Relaxed structures: TiSiO4

The amount of F in TiSiO4 was varied, by putting it in place of one O atom (site 4 of 5) in cells of 36 and 12 atoms. In each cell the atoms and the lattice relaxed.

TiSiO4 (C2), relaxed in PBE (Quantum ESPRESSO):
{"group": "C2", "cell": {"a": 5.621, "b": 9.735, "c": 9.128, "beta": 90.0}, "sites": [["O", "2a", 0, 0.6645, 0], ["O", "2b", 0, 0.3307, 0.5], ["O", "4c", 0.0087, 0.4919, 0.7343], ["O", "4c", 0.2313, 0.2564, 0.2597], ["O", "4c", 0.242, 0.2541, 0.7354], ["Si", "4c", 0.0048, 0.3333, 0.6771], ["Ti", "4c", 0.0049, 0.6667, 0.8014]]}

F substituting for O (site 4 of 5) in TiSiO4 (C2), 4.17% F, spin-polarized, relaxed in PBE (Quantum ESPRESSO):
{"group": "C2", "cell": {"a": 17.024, "b": 9.828, "c": 10.695, "beta": 122.04}, "sites": [["F", "2b", 0, 0.5014, 0.5], ["O", "2a", 0, 0.6645, 0], ["O", "4c", 0.0039, 0.5798, 0.2706], ["O", "4c", 0.0077, 0.0742, 0.2576], ["O", "4c", 0.0744, 0.3406, 0.7287], ["O", "4c", 0.0907, 0.8432, 0.2616], ["O", "4c", 0.1559, 0.5781, 0.7321], ["O", "4c", 0.165, 0.0812, 0.2605], ["O", "4c", 0.1655, 0.0776, 0.735], ["O", "4c", 0.1659, 0.0019, 0.4979], ["O", "4c", 0.1685, 0.1699, 0], ["O", "4c", 0.177, 0.5778, 0.2623], ["O", "4c", 0.2435, 0.843, 0.7339], ["Si", "4c", 0.0642, 0.4998, 0.6957], ["Si", "4c", 0.1074, 0.0001, 0.3196], ["Si", "4c", 0.2245, 0, 0.6764], ["Ti", "4c", 0.0694, 0.668, 0.1997], ["Ti", "4c", 0.0995, 0.163, 0.8004], ["Ti", "4c", 0.2325, 0.1689, 0.1997]]}

F substituting for O (site 4 of 5) in TiSiO4 (C2), 12.5% F, spin-polarized, relaxed in PBE (Quantum ESPRESSO):
12
Lattice="-5.7819 0 -0.0028 -2.891 4.9955 -0.0014 -0.0045 0 -8.9735" pbc="T T T"
Ti -5.757 3.327 -7.168
O -4.213 2.438 -6.604
O -1.505 2.443 -6.556
O -2.855 0.096 -6.546
Si -2.863 1.664 -6.263
F -2.893 1.695 -4.488
Si -2.923 1.664 -2.714
O -2.932 0.096 -2.43
O -4.281 2.443 -2.42
O -1.573 2.438 -2.373
Ti -5.811 3.327 -1.811
O -5.782 3.346 -0.003
